Relaxed structures: Li2Te

In Li2Te, every Li atom was replaced by Na, K or Rb. Each began in the structure of Li2Te, and the atoms and the lattice relaxed within its symmetry.

Li2Te (Fm-3m), relaxed in PBEsol (GPAW):
{"group": "Fm-3m", "cell": {"a": 6.47}, "sites": [["Li", "8c", 0.25, 0.25, 0.25], ["Te", "4a", 0, 0, 0]]}

Li2Te (Fm-3m), relaxed in r2SCAN (VASP):
{"group": "Fm-3m", "cell": {"a": 6.519}, "sites": [["Li", "8c", 0.25, 0.25, 0.25], ["Te", "4a", 0, 0, 0]]}

Li2Te (Fm-3m), relaxed in PBEsol+D3 (SIESTA):
{"group": "Fm-3m", "cell": {"a": 6.399}, "sites": [["Li", "8c", 0.25, 0.25, 0.25], ["Te", "4a", 0, 0, 0]]}

Na2Te (Fm-3m), relaxed in PBEsol (GPAW):
{"group": "Fm-3m", "cell": {"a": 7.245}, "sites": [["Na", "8c", 0.25, 0.25, 0.25], ["Te", "4a", 0, 0, 0]]}

Na2Te (Fm-3m), relaxed in PBEsol+D3 (SIESTA):
{"group": "Fm-3m", "cell": {"a": 7.169}, "sites": [["Na", "8c", 0.25, 0.25, 0.25], ["Te", "4a", 0, 0, 0]]}

K2Te (Fm-3m), relaxed in PBEsol (GPAW):
{"group": "Fm-3m", "cell": {"a": 8.069}, "sites": [["K", "8c", 0.25, 0.25, 0.25], ["Te", "4a", 0, 0, 0]]}

K2Te (Fm-3m), relaxed in PBEsol+D3 (SIESTA):
{"group": "Fm-3m", "cell": {"a": 8.033}, "sites": [["K", "8c", 0.25, 0.25, 0.25], ["Te", "4a", 0, 0, 0]]}

Rb2Te (Fm-3m), relaxed in PBEsol (GPAW):
{"group": "Fm-3m", "cell": {"a": 8.433}, "sites": [["Rb", "8c", 0.25, 0.25, 0.25], ["Te", "4a", 0, 0, 0]]}

Rb2Te (Fm-3m), relaxed in PBEsol+D3 (SIESTA):
{"group": "Fm-3m", "cell": {"a": 8.356}, "sites": [["Rb", "8c", 0.25, 0.25, 0.25], ["Te", "4a", 0, 0, 0]]}
